Relaxed structures: Hf3Pt

In Hf3Pt, a fraction x of the Pt atoms was replaced by Ir. Every composition used one cell of 16 atoms with 4 of these sites, and the atoms and the lattice relaxed.

Hf12IrPt3 (Fm-3), relaxed in PBEsol (VASP):
{"group": "Fm-3", "cell": {"a": 10.642}, "sites": [["Hf", "48h", 0, 0.2483, 0.1248], ["Ir", "4a", 0, 0, 0], ["Pt", "4b", 0, 0, 0.5], ["Pt", "8c", 0.25, 0.25, 0.25]]}

Hf6IrPt (Pm-3), relaxed in r2SCAN (VASP):
{"group": "Pm-3", "cell": {"a": 5.353}, "sites": [["Hf", "6f", 0, 0.5, 0.2496], ["Ir", "1a", 0, 0, 0], ["Pt", "1b", 0.5, 0.5, 0.5]]}

Hf6IrPt (Pm-3), relaxed in PBEsol (VASP):
{"group": "Pm-3", "cell": {"a": 5.313}, "sites": [["Hf", "6f", 0, 0.5, 0.2496], ["Ir", "1a", 0, 0, 0], ["Pt", "1b", 0.5, 0.5, 0.5]]}

Hf12Ir3Pt (Fm-3), relaxed in PBEsol (VASP):
{"group": "Fm-3", "cell": {"a": 10.611}, "sites": [["Hf", "48h", 0, 0.1251, 0.2515], ["Ir", "4b", 0, 0, 0.5], ["Ir", "8c", 0.25, 0.25, 0.25], ["Pt", "4a", 0, 0, 0]]}

Hf3Ir (Pm-3n), relaxed in PBEsol (VASP):
{"group": "Pm-3n", "cell": {"a": 5.298}, "sites": [["Hf", "6c", 0, 0.5, 0.25], ["Ir", "2a", 0, 0, 0]]}
